Relaxed structures: Nb2CSi

Hydrostatic pressure was applied to Nb2CSi. The atoms and the lattice relaxed at each pressure.

Nb2CSi (Pmmn), at 3 GPa, relaxed in PBE (GPAW):
{"group": "Pmmn", "origin": 2, "cell": {"a": 3.103, "b": 4.754, "c": 7.602}, "sites": [["C", "2b", 0.25, 0.75, 0.5941], ["Nb", "2a", 0.25, 0.25, 0.2169], ["Nb", "2a", 0.25, 0.25, 0.6032], ["Si", "2b", 0.25, 0.75, 0.0856]]}

Nb2CSi (Pmmn), at 6 GPa, relaxed in PBE (GPAW):
{"group": "Pmmn", "origin": 2, "cell": {"a": 3.087, "b": 4.73, "c": 7.568}, "sites": [["C", "2b", 0.25, 0.75, 0.5939], ["Nb", "2a", 0.25, 0.25, 0.2165], ["Nb", "2a", 0.25, 0.25, 0.6042], ["Si", "2b", 0.25, 0.75, 0.0848]]}

Nb2CSi (Pmmn), at 12 GPa, relaxed in PBE (GPAW):
{"group": "Pmmn", "origin": 2, "cell": {"a": 3.057, "b": 4.685, "c": 7.509}, "sites": [["C", "2b", 0.25, 0.75, 0.5934], ["Nb", "2a", 0.25, 0.25, 0.2157], ["Nb", "2a", 0.25, 0.25, 0.6058], ["Si", "2b", 0.25, 0.75, 0.0833]]}
